Relaxed structures: Sr2TiSnO6

In Sr2TiSnO6 at 4 GPa, every Ti atom was replaced by Zr, Nb or Pb. Each began in the structure of Sr2TiSnO6, and the atoms and the lattice relaxed at 4 GPa within its symmetry.

Sr2ZrSnO6 (P4/mmm), at 4 GPa, relaxed in LDA (VASP):
{"group": "P4/mmm", "cell": {"a": 5.694, "c": 4.054}, "sites": [["O", "1b", 0, 0, 0.5], ["O", "1d", 0.5, 0.5, 0.5], ["O", "4j", 0.2517, 0.2517, 0], ["Sn", "1c", 0.5, 0.5, 0], ["Sr", "2e", 0, 0.5, 0.5], ["Zr", "1a", 0, 0, 0]]}

Sr2NbSnO6 (P4/mmm), at 4 GPa, relaxed in LDA (VASP):
{"group": "P4/mmm", "cell": {"a": 5.647, "c": 3.979}, "sites": [["Nb", "1a", 0, 0, 0], ["O", "1b", 0, 0, 0.5], ["O", "1d", 0.5, 0.5, 0.5], ["O", "4j", 0.2494, 0.2494, 0], ["Sn", "1c", 0.5, 0.5, 0], ["Sr", "2e", 0, 0.5, 0.5]]}

Sr2PbSnO6 (P4/mmm), at 4 GPa, relaxed in LDA (VASP):
{"group": "P4/mmm", "cell": {"a": 5.762, "c": 4.075}, "sites": [["O", "1b", 0, 0, 0.5], ["O", "1d", 0.5, 0.5, 0.5], ["O", "4j", 0.2555, 0.2555, 0], ["Pb", "1a", 0, 0, 0], ["Sn", "1c", 0.5, 0.5, 0], ["Sr", "2e", 0, 0.5, 0.5]]}
